Orthorhombic CdMg2HgSTe3 from first principles

CdMg2HgSTe3 was derived from CdZn3STe3 (Pmm2; itself made from ZnTe by substitution) by replacing Zn by Hg, then replacing 66.7% of the Hg by Mg in an ordered pattern.

How was it computed?
We optimised the atoms and lattice with plane-wave PBE in VASP, keeping the symmetry. For comparison we relaxed it with the machine-learned potential MACE-MPA-0.

Computing times, on virtual CPUs of a shared server
Method | k-points | One run
PBE (VASP) | 6×3×4 | 98 s on 1 CPU
MACE-MPA-0 | n/a | under 1 s on 1 CPU
One run is the wall time to compute the 8-atom cell from scratch, at fixed geometry with those k-points, plus any analysis of its bands, orbitals and charges, which differs between methods.

Spin-orbit coupling is left out of the properties listed below, though the crystal holds Hg and Te. The formation energy's elemental references include the S8 molecule.

Where are the atoms?
The crystal is orthorhombic (Pmm2). Its primitive cell in POSCAR format:
CdMg2HgSTe3
1.0
4.5492 0 0
0 0 -9.114
0 6.2816 0
S Mg Hg Cd Te
1 2 1 1 3
Direct
0 0 0.2617
0 0.7761 0.481
0 0.2239 0.481
0.5 0 0.026
0.5 0.5 0.9972
0.5 0.7574 0.7423
0 0.5 0.2683
0.5 0.2426 0.7423

Mg has 1 S at 2.46 and 3 Te at 2.81 to 2.85 Å; Cd has 4 Te at 2.84 Å; Hg has 2 S at 2.71 and 2 Te at 2.84 Å.

What does the calculation predict?
Property | Method and value
Band gap (eV) | PBE gives 0.70
Formation energy (eV/atom) | PBE gives −0.633, MACE-MPA-0 gives −0.659
Volume per atom (Å³) | PBE gives 32.56, MACE-MPA-0 gives 33.14
Bulk modulus (GPa) | PBE gives 37, MACE-MPA-0 gives 37
Harmonic-mean electron mass (m_e) | PBE gives 0.105
Harmonic-mean hole mass (m_e) | PBE gives 0.24
Shear modulus (GPa) | PBE gives 14, MACE-MPA-0 gives 14

In PBE the gap is direct; the valence edge is mainly Te p.

What is known of its stability?
At 0 K, PBE finds a vibration that is very soft or unstable. Its PBE energy of mixing from CdHg3STe3 and CdMg3STe3 in the Pmm2 structure is +20 meV/atom.